Relaxed structures: Ba2Mn3As2O2

In Ba2Mn3As2O2, every Ba atom was replaced by Ca or Sr. Each began in the structure of Ba2Mn3As2O2, and the atoms and the lattice relaxed within its symmetry.

Ba2Mn3As2O2 (I-4m2), spin-polarized, relaxed in r2SCAN (our DFT code):
{"group": "I-4m2", "cell": {"a": 4.207, "c": 19.965}, "sites": [["As", "4e", 0, 0, 0.1765], ["Ba", "4e", 0, 0, 0.4107], ["Mn", "2a", 0, 0, 0], ["Mn", "2c", 0, 0.5, 0.25], ["Mn", "2d", 0, 0.5, 0.75], ["O", "4f", 0, 0.5, 0.5004]]}

Ba2Mn3As2O2 (I-4m2), spin-polarized, relaxed in SOGGA (VASP):
{"group": "I-4m2", "cell": {"a": 4.044, "c": 19.659}, "sites": [["As", "4e", 0, 0, 0.1789], ["Ba", "4e", 0, 0, 0.4076], ["Mn", "2a", 0, 0, 0], ["Mn", "2c", 0, 0.5, 0.25], ["Mn", "2d", 0, 0.5, 0.75], ["O", "4f", 0, 0.5, 0.5005]]}

Ba2Mn3As2O2 (I-4m2), spin-polarized, relaxed in HSE06 (our DFT code):
{"group": "I-4m2", "cell": {"a": 4.265, "c": 19.957}, "sites": [["As", "4e", 0, 0, 0.1745], ["Ba", "4e", 0, 0, 0.4131], ["Mn", "2a", 0, 0, 0], ["Mn", "2c", 0, 0.5, 0.25], ["Mn", "2d", 0, 0.5, 0.75], ["O", "4f", 0, 0.5, 0.5004]]}

Ba2Mn3As2O2 (I-4m2), spin-polarized, relaxed in HISS (our DFT code):
{"group": "I-4m2", "cell": {"a": 4.274, "c": 19.971}, "sites": [["As", "4e", 0, 0, 0.174], ["Ba", "4e", 0, 0, 0.4137], ["Mn", "2a", 0, 0, 0], ["Mn", "2c", 0, 0.5, 0.25], ["Mn", "2d", 0, 0.5, 0.75], ["O", "4f", 0, 0.5, 0.5003]]}

Ca2Mn3As2O2 (I-4m2), spin-polarized, relaxed in PBEsol (our DFT code):
{"group": "I-4m2", "cell": {"a": 3.903, "c": 17.28}, "sites": [["As", "4e", 0, 0, 0.1659], ["Ca", "4e", 0, 0, 0.4106], ["Mn", "2a", 0, 0, 0], ["Mn", "2c", 0, 0.5, 0.25], ["Mn", "2d", 0, 0.5, 0.75], ["O", "4f", 0, 0.5, 0.5007]]}

Ca2Mn3As2O2 (I-4m2), spin-polarized, relaxed in SOGGA (VASP):
{"group": "I-4m2", "cell": {"a": 3.901, "c": 17.178}, "sites": [["As", "4e", 0, 0, 0.1656], ["Ca", "4e", 0, 0, 0.4101], ["Mn", "2a", 0, 0, 0], ["Mn", "2c", 0, 0.5, 0.25], ["Mn", "2d", 0, 0.5, 0.75], ["O", "4f", 0, 0.5, 0.5006]]}

Ca2Mn3As2O2 (I-4m2), spin-polarized, relaxed in HSE06 (our DFT code):
{"group": "I-4m2", "cell": {"a": 4.077, "c": 18.353}, "sites": [["As", "4e", 0, 0, 0.164], ["Ca", "4e", 0, 0, 0.4181], ["Mn", "2a", 0, 0, 0], ["Mn", "2c", 0, 0.5, 0.25], ["Mn", "2d", 0, 0.5, 0.75], ["O", "4f", 0, 0.5, 0.5005]]}

Ca2Mn3As2O2 (I-4m2), spin-polarized, relaxed in HISS (our DFT code):
{"group": "I-4m2", "cell": {"a": 4.109, "c": 18.511}, "sites": [["As", "4e", 0, 0, 0.1648], ["Ca", "4e", 0, 0, 0.4206], ["Mn", "2a", 0, 0, 0], ["Mn", "2c", 0, 0.5, 0.25], ["Mn", "2d", 0, 0.5, 0.75], ["O", "4f", 0, 0.5, 0.5004]]}

Sr2Mn3As2O2 (I-4m2), spin-polarized, relaxed in r2SCAN (our DFT code):
{"group": "I-4m2", "cell": {"a": 4.116, "c": 18.799}, "sites": [["As", "4e", 0, 0, 0.1699], ["Mn", "2a", 0, 0, 0], ["Mn", "2c", 0, 0.5, 0.25], ["Mn", "2d", 0, 0.5, 0.75], ["O", "4f", 0, 0.5, 0.5003], ["Sr", "4e", 0, 0, 0.413]]}

Sr2Mn3As2O2 (I-4m2), spin-polarized, relaxed in PBEsol (our DFT code):
{"group": "I-4m2", "cell": {"a": 3.994, "c": 18.338}, "sites": [["As", "4e", 0, 0, 0.3279], ["Mn", "2b", 0, 0, 0.5], ["Mn", "2c", 0, 0.5, 0.25], ["Mn", "2d", 0, 0.5, 0.75], ["O", "4f", 0, 0.5, 0.0007], ["Sr", "4e", 0, 0, 0.0907]]}

Sr2Mn3As2O2 (I-4m2), spin-polarized, relaxed in SOGGA (VASP):
{"group": "I-4m2", "cell": {"a": 3.992, "c": 18.238}, "sites": [["As", "4e", 0, 0, 0.1718], ["Mn", "2a", 0, 0, 0], ["Mn", "2c", 0, 0.5, 0.25], ["Mn", "2d", 0, 0.5, 0.75], ["O", "4f", 0, 0.5, 0.5006], ["Sr", "4e", 0, 0, 0.4088]]}

Sr2Mn3As2O2 (I-4m2), spin-polarized, relaxed in HSE06 (our DFT code):
{"group": "I-4m2", "cell": {"a": 4.177, "c": 19.037}, "sites": [["As", "4e", 0, 0, 0.1691], ["Mn", "2a", 0, 0, 0], ["Mn", "2c", 0, 0.5, 0.25], ["Mn", "2d", 0, 0.5, 0.75], ["O", "4f", 0, 0.5, 0.5007], ["Sr", "4e", 0, 0, 0.4163]]}

Sr2Mn3As2O2 (I-4m2), spin-polarized, relaxed in HISS (our DFT code):
{"group": "I-4m2", "cell": {"a": 4.187, "c": 19.102}, "sites": [["As", "4e", 0, 0, 0.3311], ["Mn", "2b", 0, 0, 0.5], ["Mn", "2c", 0, 0.5, 0.25], ["Mn", "2d", 0, 0.5, 0.75], ["O", "4f", 0, 0.5, 0.0004], ["Sr", "4e", 0, 0, 0.0827]]}

Sr2Mn3As2O2 (I-4m2), held on the lattice of Ba2Mn3As2O2, spin-polarized, relaxed in r2SCAN (our DFT code):
{"group": "I-4m2", "cell": {"a": 4.208, "c": 19.965}, "sites": [["As", "4e", 0, 0, 0.327], ["Mn", "2b", 0, 0, 0.5], ["Mn", "2c", 0, 0.5, 0.25], ["Mn", "2d", 0, 0.5, 0.75], ["O", "4f", 0, 0.5, 0.0003], ["Sr", "4e", 0, 0, 0.084]]}

Sr2Mn3As2O2 (I-4m2), held on the lattice of Ba2Mn3As2O2, spin-polarized, relaxed in PBEsol (our DFT code):
{"group": "I-4m2", "cell": {"a": 4.049, "c": 19.855}, "sites": [["As", "4e", 0, 0, 0.1757], ["Mn", "2a", 0, 0, 0], ["Mn", "2c", 0, 0.5, 0.25], ["Mn", "2d", 0, 0.5, 0.75], ["O", "4f", 0, 0.5, 0.5007], ["Sr", "4e", 0, 0, 0.4126]]}

Sr2Mn3As2O2 (I-4m2), held on the lattice of Ba2Mn3As2O2, spin-polarized, relaxed in SOGGA (VASP):
{"group": "I-4m2", "cell": {"a": 4.043, "c": 19.666}, "sites": [["As", "4e", 0, 0, 0.3249], ["Mn", "2b", 0, 0, 0.5], ["Mn", "2c", 0, 0.5, 0.25], ["Mn", "2d", 0, 0.5, 0.75], ["O", "4f", 0, 0.5, 0.0007], ["Sr", "4e", 0, 0, 0.0882]]}

Sr2Mn3As2O2 (I-4m2), held on the lattice of Ba2Mn3As2O2, spin-polarized, relaxed in HSE06 (our DFT code):
{"group": "I-4m2", "cell": {"a": 4.266, "c": 19.943}, "sites": [["As", "4e", 0, 0, 0.1717], ["Mn", "2a", 0, 0, 0], ["Mn", "2c", 0, 0.5, 0.25], ["Mn", "2d", 0, 0.5, 0.75], ["O", "4f", 0, 0.5, 0.5003], ["Sr", "4e", 0, 0, 0.4184]]}

Sr2Mn3As2O2 (I-4m2), held on the lattice of Ba2Mn3As2O2, spin-polarized, relaxed in HISS (our DFT code):
{"group": "I-4m2", "cell": {"a": 4.274, "c": 19.971}, "sites": [["As", "4e", 0, 0, 0.3287], ["Mn", "2b", 0, 0, 0.5], ["Mn", "2c", 0, 0.5, 0.25], ["Mn", "2d", 0, 0.5, 0.75], ["O", "4f", 0, 0.5, 0.0002], ["Sr", "4e", 0, 0, 0.0808]]}
